Relaxed structures: AgCu2Sn4

In AgCu2Sn4, every Cu atom was replaced by Co, Ni or Pd. Each began in the structure of AgCu2Sn4, and the atoms and the lattice relaxed within its symmetry.

AgCu2Sn4 (R-3m), relaxed in LDA (SIESTA):
{"group": "R-3m", "cell": {"a": 4.316, "c": 26.623}, "sites": [["Ag", "3a", 0, 0, 0], ["Cu", "6c", 0, 0, 0.098], ["Sn", "6c", 0, 0, 0.2015], ["Sn", "6c", 0, 0, 0.385]]}

AgNi2Sn4 (R-3m), relaxed in LDA (SIESTA):
{"group": "R-3m", "cell": {"a": 4.185, "c": 26.356}, "sites": [["Ag", "3a", 0, 0, 0], ["Ni", "6c", 0, 0, 0.0996], ["Sn", "6c", 0, 0, 0.2009], ["Sn", "6c", 0, 0, 0.3898]]}

AgPd2Sn4 (R-3m), relaxed in PBEsol (GPAW):
{"group": "R-3m", "cell": {"a": 4.353, "c": 27.619}, "sites": [["Ag", "3a", 0, 0, 0], ["Pd", "6c", 0, 0, 0.099], ["Sn", "6c", 0, 0, 0.2002], ["Sn", "6c", 0, 0, 0.3865]]}

AgPd2Sn4 (R-3m), relaxed in LDA (SIESTA):
{"group": "R-3m", "cell": {"a": 4.342, "c": 27.422}, "sites": [["Ag", "3a", 0, 0, 0], ["Pd", "6c", 0, 0, 0.0986], ["Sn", "6c", 0, 0, 0.2003], ["Sn", "6c", 0, 0, 0.3858]]}

AgPd2Sn4 (R-3m), held on the lattice of AgCu2Sn4, relaxed in r2SCAN (VASP):
{"group": "R-3m", "cell": {"a": 4.367, "c": 27.161}, "sites": [["Ag", "3a", 0, 0, 0], ["Pd", "6c", 0, 0, 0.0994], ["Sn", "6c", 0, 0, 0.2008], ["Sn", "6c", 0, 0, 0.3871]]}

AgPd2Sn4 (R-3m), held on the lattice of AgCu2Sn4, relaxed in PBEsol (GPAW):
{"group": "R-3m", "cell": {"a": 4.336, "c": 26.856}, "sites": [["Ag", "3a", 0, 0, 0], ["Pd", "6c", 0, 0, 0.0992], ["Sn", "6c", 0, 0, 0.2008], ["Sn", "6c", 0, 0, 0.386]]}

AgPd2Sn4 (R-3m), held on the lattice of AgCu2Sn4, relaxed in LDA (SIESTA):
{"group": "R-3m", "cell": {"a": 4.316, "c": 26.624}, "sites": [["Ag", "3a", 0, 0, 0], ["Pd", "6c", 0, 0, 0.0988], ["Sn", "6c", 0, 0, 0.201], ["Sn", "6c", 0, 0, 0.3854]]}
